Relaxed structures: Nb5V

Films of Nb5V with (100) faces were cut to different thicknesses. Each has the bulk's composition, and bare surfaces. The in-plane lattice was held at the bulk's, and all atoms relaxed.

Nb5V (C2/m), relaxed in PBEsol:
{"group": "C2/m", "cell": {"a": 10.189, "b": 3.227, "c": 6.445, "beta": 108.0}, "sites": [["Nb", "2a", 0, 0, 0], ["Nb", "4i", 0.1627, 0.5, 0.8259], ["Nb", "4i", 0.1644, 0.5, 0.3376], ["V", "2c", 0, 0, 0.5]]}

The (100) surface of Nb5V (C2/m), 4.8 Å film, relaxed in r2SCAN:
6
Lattice="3.2598 0 0 0 6.5064 0 0 0 16.1807" pbc="T T F"
Nb 0 0.135 6.682
Nb 0 3.22 6.682
V 1.63 1.678 8.09
Nb 1.63 4.931 8.09
Nb 0 0.135 9.499
Nb 0 3.22 9.499

The (100) surface of Nb5V (C2/m), 4.8 Å film, relaxed in PBEsol:
6
Lattice="3.2272 0 0 0 6.4453 0 0 0 16.1807" pbc="T T F"
Nb 0 0.133 6.683
Nb 0 3.191 6.683
V 1.614 1.662 8.09
Nb 1.614 4.885 8.09
Nb 0 0.133 9.498
Nb 0 3.191 9.498

The (100) surface of Nb5V (C2/m), 9.7 Å film, relaxed in r2SCAN:
12
Lattice="3.2598 0 0 0 6.5064 0 0 0 21.0216" pbc="T T F"
Nb 0 0.216 6.617
Nb 0 3.161 6.619
Nb 1.63 4.952 8.007
V 1.63 1.696 8.084
Nb 0 0.079 9.636
Nb 0 3.327 9.632
Nb 1.63 1.701 11.386
Nb 1.63 4.96 11.39
V 0 0.085 12.938
Nb 0 3.334 13.014
Nb 1.63 1.564 14.404
Nb 1.63 5.125 14.403

The (100) surface of Nb5V (C2/m), 9.7 Å film, relaxed in PBEsol:
12
Lattice="3.2272 0 0 0 6.4453 0 0 0 21.0216" pbc="T T F"
Nb 0 0.22 6.632
Nb 0 3.101 6.636
Nb 1.614 4.898 8.023
V 1.614 1.672 8.119
Nb 0 0.076 9.645
Nb 0 3.291 9.641
Nb 1.614 1.688 11.377
Nb 1.614 4.917 11.381
V 0 0.092 12.903
Nb 0 3.311 12.999
Nb 1.614 1.544 14.39
Nb 1.614 5.108 14.386

The (100) surface of Nb5V (C2/m), 14.5 Å film, relaxed in r2SCAN:
18
Lattice="3.2598 0 0 0 6.5064 0 0 0 25.8625" pbc="T T F"
Nb 0 0.046 6.582
Nb 0 2.997 6.598
V 1.63 1.553 8.049
Nb 1.63 4.809 7.973
Nb 0 3.209 9.603
Nb 0 6.474 9.618
Nb 1.63 4.94 11.346
Nb 1.63 1.613 11.352
V 0 0.102 12.931
Nb 0 3.356 12.931
Nb 1.63 1.771 14.517
Nb 1.63 5.098 14.51
Nb 0 0.237 16.244
Nb 0 3.502 16.259
V 1.63 5.159 17.813
Nb 1.63 1.902 17.889
Nb 0 0.159 19.28
Nb 0 3.715 19.264

The (100) surface of Nb5V (C2/m), 14.5 Å film, relaxed in PBEsol:
18
Lattice="3.2272 0 0 0 6.4453 0 0 0 25.8625" pbc="T T F"
Nb 0 0.189 6.62
Nb 0 3.076 6.632
Nb 1.614 4.875 8.008
V 1.614 1.652 8.104
Nb 0 0.058 9.644
Nb 0 3.274 9.632
Nb 1.614 1.653 11.363
Nb 1.614 4.946 11.357
V 0 0.101 12.931
Nb 0 3.324 12.931
Nb 1.614 1.702 14.506
Nb 1.614 4.995 14.499
Nb 0 0.145 16.218
Nb 0 3.374 16.23
V 1.614 4.996 17.758
Nb 1.614 1.773 17.855
Nb 0 0.014 19.242
Nb 0 3.572 19.23

The (100) surface of Nb5V (C2/m), 19.4 Å film, relaxed in r2SCAN:
24
Lattice="3.2598 0 0 0 6.5064 0 0 0 30.7035" pbc="T T F"
Nb 0 0.179 6.561
Nb 0 3.11 6.573
Nb 1.63 4.917 7.944
V 1.63 1.663 8.027
Nb 0 0.056 9.592
Nb 0 3.303 9.58
Nb 1.63 1.665 11.323
Nb 1.63 4.99 11.317
V 0 0.1 12.88
Nb 0 3.354 12.897
Nb 1.63 1.709 14.489
Nb 1.63 5.035 14.503
Nb 0 0.1 16.2
Nb 0 3.427 16.214
Nb 1.63 1.782 17.806
V 1.63 5.036 17.823
Nb 0 0.146 19.386
Nb 0 3.471 19.381
Nb 1.63 1.832 21.123
Nb 1.63 5.08 21.112
V 0 3.473 22.677
Nb 0 0.219 22.759
Nb 1.63 2.026 24.131
Nb 1.63 4.956 24.142

The (100) surface of Nb5V (C2/m), 19.4 Å film, relaxed in PBEsol:
24
Lattice="3.2272 0 0 0 6.4453 0 0 0 30.7035" pbc="T T F"
Nb 0 0.215 6.623
Nb 0 3.067 6.633
Nb 1.614 4.88 8.003
V 1.614 1.656 8.114
Nb 0 0.058 9.646
Nb 0 3.278 9.633
Nb 1.614 4.941 11.348
Nb 1.614 1.65 11.357
V 0 0.094 12.91
Nb 0 3.32 12.918
Nb 1.614 1.691 14.502
Nb 1.614 4.985 14.512
Nb 0 0.103 16.191
Nb 0 3.396 16.202
Nb 1.614 1.768 17.785
V 1.614 4.993 17.793
Nb 0 3.437 19.347
Nb 0 0.147 19.355
Nb 1.614 1.809 21.071
Nb 1.614 5.03 21.058
V 0 3.432 22.589
Nb 0 0.208 22.701
Nb 1.614 2.021 24.07
Nb 1.614 4.872 24.08
